Relaxed structures: KHg2

A uniaxial stress strained KHg2 along [100]. Positive strain is tensile. The atoms and the rest of the lattice relaxed, so that the only stress is the imposed one.

KHg2 (Imma), -2.4% uniaxial strain along [100], relaxed in PBE (VASP):
{"group": "Imma", "cell": {"a": 5.241, "b": 8.183, "c": 9.606}, "sites": [["Hg", "8h", 0, 0.0531, 0.662], ["K", "4e", 0, 0.25, 0.0505]]}

KHg2 (Imma), -1.2% uniaxial strain along [100], relaxed in PBE (VASP):
{"group": "Imma", "cell": {"a": 5.306, "b": 8.173, "c": 9.509}, "sites": [["Hg", "8h", 0, 0.0522, 0.6629], ["K", "4e", 0, 0.25, 0.0482]]}

KHg2 (Imma), +1.2% uniaxial strain along [100], relaxed in PBE (VASP):
{"group": "Imma", "cell": {"a": 5.435, "b": 8.167, "c": 9.342}, "sites": [["Hg", "8h", 0, 0.0512, 0.6644], ["K", "4e", 0, 0.25, 0.0448]]}

KHg2 (Imma), +2.4% uniaxial strain along [100], relaxed in PBE (VASP) (doubtful):
{"group": "Imma", "cell": {"a": 5.499, "b": 8.166, "c": 9.266}, "sites": [["Hg", "8h", 0, 0.0509, 0.665], ["K", "4e", 0, 0.25, 0.0435]]}

KHg2 (Imma), +2.4% uniaxial strain along [100], other dimensions held, relaxed in PBE (VASP):
{"group": "Imma", "cell": {"a": 5.499, "b": 8.169, "c": 9.421}, "sites": [["Hg", "8h", 0, 0.0504, 0.6647], ["K", "4e", 0, 0.25, 0.0438]]}
